Relaxed structures: RbAgO

In RbAgO, one Ag atom in 12 was replaced by Co or Pb. All runs used one cell of 36 atoms, in which the atoms and the lattice relaxed.

RbAgO (I4/mmm), relaxed in PBEsol (VASP):
{"group": "I4/mmm", "cell": {"a": 9.95, "c": 5.777}, "sites": [["Ag", "8h", 0.1449, 0.1449, 0.5], ["O", "8j", 0, 0.2891, 0.5], ["Rb", "8i", 0, 0.3131, 0]]}

Co substituting for Ag in RbAgO (I4/mmm), 1 in 12, spin-polarized, relaxed in PBEsol (VASP):
{"group": "Fmm2", "cell": {"a": 13.891, "b": 17.347, "c": 14.111}, "sites": [["Ag", "4a", 0, 0, 0.2603], ["Ag", "8c", 0, 0.1634, 0.062], ["Ag", "8c", 0, 0.1672, 0.7743], ["Ag", "8d", 0.128, 0, 0.4138], ["Ag", "16e", 0.1469, 0.1665, 0.9178], ["Co", "4a", 0, 0, 0.5545], ["O", "8d", 0.1257, 0, 0.5624], ["O", "8d", 0.1465, 0, 0.2687], ["O", "16e", 0.1463, 0.167, 0.7737], ["O", "16e", 0.1466, 0.165, 0.0619], ["Rb", "8d", 0.1532, 0, 0.7627], ["Rb", "8d", 0.165, 0, 0.0714], ["Rb", "16e", 0.1517, 0.1676, 0.5745], ["Rb", "16e", 0.155, 0.1664, 0.2607]]}

Pb substituting for Ag in RbAgO (I4/mmm), 1 in 12, spin-polarized, relaxed in PBEsol (VASP):
{"group": "Fmm2", "cell": {"a": 14.292, "b": 17.219, "c": 14.168}, "sites": [["Ag", "4a", 0, 0, 0.239], ["Ag", "8c", 0, 0.1576, 0.7343], ["Ag", "8c", 0, 0.1658, 0.4411], ["Ag", "8d", 0.1318, 0, 0.0891], ["Ag", "16e", 0.1428, 0.1671, 0.5856], ["O", "8d", 0.1352, 0, 0.9478], ["O", "8d", 0.141, 0, 0.2328], ["O", "16e", 0.1426, 0.1666, 0.4418], ["O", "16e", 0.1448, 0.1643, 0.7289], ["Pb", "4a", 0, 0, 0.8729], ["Rb", "8d", 0.1632, 0, 0.4281], ["Rb", "8d", 0.1723, 0, 0.7167], ["Rb", "16e", 0.1548, 0.1693, 0.2426], ["Rb", "16e", 0.1595, 0.1674, 0.9282]]}
